Relaxed structures: ScRh2Ge2

In ScRh2Ge2, a fraction x of the Sc atoms was replaced by Ti. Every composition used one cell of 10 atoms with 2 of these sites, and the atoms and the lattice relaxed.

ScRh2Ge2 (I4/mmm), relaxed in r2SCAN:
{"group": "I4/mmm", "cell": {"a": 4.037, "c": 10.162}, "sites": [["Ge", "4e", 0, 0, 0.381], ["Rh", "4d", 0, 0.5, 0.25], ["Sc", "2a", 0, 0, 0]]}

ScRh2Ge2 (I4/mmm), relaxed in PBEsol:
{"group": "I4/mmm", "cell": {"a": 4.013, "c": 10.139}, "sites": [["Ge", "4e", 0, 0, 0.3814], ["Rh", "4d", 0, 0.5, 0.25], ["Sc", "2a", 0, 0, 0]]}

ScRh2Ge2 (I4/mmm), relaxed in HSE06:
{"group": "I4/mmm", "cell": {"a": 4.03, "c": 10.128}, "sites": [["Ge", "4e", 0, 0, 0.3801], ["Rh", "4d", 0, 0.5, 0.25], ["Sc", "2a", 0, 0, 0]]}

ScTiRh4Ge4 (Cmmm), relaxed in PBEsol:
{"group": "Cmmm", "cell": {"a": 5.61, "b": 10.153, "c": 5.615}, "sites": [["Ge", "4i", 0, 0.3837, 0], ["Ge", "4j", 0, 0.1174, 0.5], ["Rh", "8m", 0.25, 0.25, 0.248], ["Sc", "2c", 0, 0.5, 0.5], ["Ti", "2a", 0, 0, 0]]}

ScTiRh4Ge4 (Cmmm), relaxed in HSE06:
{"group": "Cmmm", "cell": {"a": 5.628, "b": 10.137, "c": 5.63}, "sites": [["Ge", "4i", 0, 0.3828, 0], ["Ge", "4j", 0, 0.1186, 0.5], ["Rh", "8m", 0.25, 0.25, 0.2478], ["Sc", "2c", 0, 0.5, 0.5], ["Ti", "2a", 0, 0, 0]]}

TiRh2Ge2 (Fmmm), relaxed in r2SCAN:
{"group": "Fmmm", "cell": {"a": 5.582, "b": 5.584, "c": 10.191}, "sites": [["Ge", "8i", 0, 0, 0.3844], ["Rh", "8f", 0.25, 0.25, 0.25], ["Ti", "4a", 0, 0, 0]]}

TiRh2Ge2 (Fmmm), relaxed in PBEsol:
{"group": "Fmmm", "cell": {"a": 5.549, "b": 5.551, "c": 10.177}, "sites": [["Ge", "8i", 0, 0, 0.3847], ["Rh", "8f", 0.25, 0.25, 0.25], ["Ti", "4a", 0, 0, 0]]}
